Relaxed structures: In2B3N3P2

In In2B3N3P2, every In atom was replaced by Al or Sb. Each began in the structure of In2B3N3P2, and the atoms and the lattice relaxed within its symmetry.

In2B3N3P2 (R3m), unstable to distortion according to a learned potential, relaxed in rev-vdW-DF2 (VASP):
{"group": "R3m", "cell": {"a": 2.922, "c": 48.46}, "sites": [["B", "3a", 0, 0, 0.0062], ["B", "3a", 0, 0, 0.6134], ["B", "3a", 0, 0, 0.7839], ["In", "3a", 0, 0, 0.2232], ["In", "3a", 0, 0, 0.3949], ["N", "3a", 0, 0, 0.0364], ["N", "3a", 0, 0, 0.2716], ["N", "3a", 0, 0, 0.4409], ["P", "3a", 0, 0, 0.6546], ["P", "3a", 0, 0, 0.8249]]}

Al2B3N3P2 (R3m), unstable to distortion according to a learned potential, relaxed in r2SCAN+rVV10 (VASP):
{"group": "R3m", "cell": {"a": 2.826, "c": 44.211}, "sites": [["Al", "3a", 0, 0, 0.606], ["Al", "3a", 0, 0, 0.7775], ["B", "3a", 0, 0, 0.2187], ["B", "3a", 0, 0, 0.3889], ["B", "3a", 0, 0, 0.9905], ["N", "3a", 0, 0, 0.5635], ["N", "3a", 0, 0, 0.7322], ["N", "3a", 0, 0, 0.9558], ["P", "3a", 0, 0, 0.1733], ["P", "3a", 0, 0, 0.3436]]}

Al2B3N3P2 (R3m), unstable to distortion according to a learned potential, relaxed in rev-vdW-DF2 (VASP):
{"group": "R3m", "cell": {"a": 2.832, "c": 44.382}, "sites": [["Al", "3a", 0, 0, 0.2221], ["Al", "3a", 0, 0, 0.3942], ["B", "3a", 0, 0, 0.0096], ["B", "3a", 0, 0, 0.6109], ["B", "3a", 0, 0, 0.7815], ["N", "3a", 0, 0, 0.044], ["N", "3a", 0, 0, 0.2678], ["N", "3a", 0, 0, 0.4368], ["P", "3a", 0, 0, 0.6562], ["P", "3a", 0, 0, 0.827]]}

Sb2B3N3P2 (R3m), unstable to distortion according to a learned potential, relaxed in rev-vdW-DF2 (VASP):
{"group": "R3m", "cell": {"a": 2.892, "c": 50.344}, "sites": [["B", "3a", 0, 0, 0.2105], ["B", "3a", 0, 0, 0.3893], ["B", "3a", 0, 0, 0.9987], ["N", "3a", 0, 0, 0.5485], ["N", "3a", 0, 0, 0.731], ["N", "3a", 0, 0, 0.9696], ["P", "3a", 0, 0, 0.1661], ["P", "3a", 0, 0, 0.3496], ["Sb", "3a", 0, 0, 0.6081], ["Sb", "3a", 0, 0, 0.7784]]}
